Relaxed structures: Ni2HgSi

The outermost plane of Hg on both faces of a (110) film of Ni2HgSi was replaced by Mg, Zn or In. The film has 16 atoms in its cell. They relaxed, at the in-plane lattice that an earlier step gave it.

A (110) film of Ni2HgSi, about 8 Å thick (on the ordered crystal's own axes), relaxed in PBE (VASP):
16
Lattice="6.6725 0 0 0 4.0346 0 0 0 19.0518" pbc="T T F"
Hg 0 0 6.151
Si 3.336 0 6.552
Ni 2.049 2.017 6.658
Ni 4.624 2.017 6.658
Hg 0 2.017 8.426
Si 3.336 2.017 8.533
Ni 2.033 0 8.601
Ni 4.64 0 8.601
Si 3.336 0 10.519
Ni 2.033 2.017 10.451
Ni 4.64 2.017 10.451
Hg 0 0 10.625
Ni 2.049 0 12.394
Ni 4.624 0 12.394
Si 3.336 2.017 12.5
Hg 0 2.017 12.901

A (110) film of Ni2HgSi, about 8 Å thick (on the ordered crystal's own axes), with Mg for the outermost Hg, relaxed in PBE (VASP):
16
Lattice="6.6725 0 0 0 4.0346 0 0 0 19.7502" pbc="T T F"
Mg 0 0 6.733
Si 3.336 0 6.859
Ni 2.086 2.017 7.063
Ni 4.587 2.017 7.063
Hg 0 2.017 8.748
Ni 2.017 0 8.908
Ni 4.656 0 8.908
Si 3.336 2.017 8.947
Si 3.336 0 10.803
Ni 2.017 2.017 10.843
Ni 4.656 2.017 10.843
Hg 0 0 11.002
Ni 2.086 0 12.687
Ni 4.587 0 12.687
Si 3.336 2.017 12.891
Mg 0 2.017 13.017

A (110) film of Ni2HgSi, about 8 Å thick (on the ordered crystal's own axes), with Zn for the outermost Hg, relaxed in PBE (VASP):
16
Lattice="6.6725 0 0 0 4.0346 0 0 0 19.7502" pbc="T T F"
Zn 0 0 6.936
Si 3.336 0 6.876
Ni 2.057 2.017 7.046
Ni 4.615 2.017 7.046
Hg 0 2.017 8.78
Ni 2.023 0 8.91
Ni 4.649 0 8.91
Si 3.336 2.017 8.921
Si 3.336 0 10.829
Ni 2.023 2.017 10.84
Ni 4.649 2.017 10.84
Hg 0 0 10.97
Ni 2.057 0 12.704
Ni 4.615 0 12.704
Zn 0 2.017 12.814
Si 3.336 2.017 12.875

A (110) film of Ni2HgSi, about 8 Å thick (on the ordered crystal's own axes), with In for the outermost Hg, relaxed in PBE (VASP):
16
Lattice="6.6725 0 0 0 4.0346 0 0 0 19.7502" pbc="T T F"
In 0 0 6.381
Si 3.336 0 6.872
Ni 2.065 2.017 7.033
Ni 4.608 2.017 7.033
Hg 0 2.017 8.758
Ni 2.022 0 8.912
Ni 4.651 0 8.912
Si 3.336 2.017 8.922
Si 3.336 0 10.829
Ni 2.022 2.017 10.839
Ni 4.651 2.017 10.839
Hg 0 0 10.992
Ni 2.065 0 12.717
Ni 4.608 0 12.717
Si 3.336 2.017 12.878
In 0 2.017 13.369
